Relaxed structures: HgZnSeTe

In HgZnSeTe, a fraction x of the Te atoms was replaced by S. Every composition used one cell of 8 atoms with 2 of these sites, and the atoms and the lattice relaxed.

HgZnSeS (R3m), relaxed in PBE:
{"group": "R3m", "cell": {"a": 4.117, "c": 20.566}, "sites": [["Hg", "3a", 0, 0, 0.0069], ["S", "3a", 0, 0, 0.1309], ["Se", "3a", 0, 0, 0.6161], ["Zn", "3a", 0, 0, 0.4961]]}
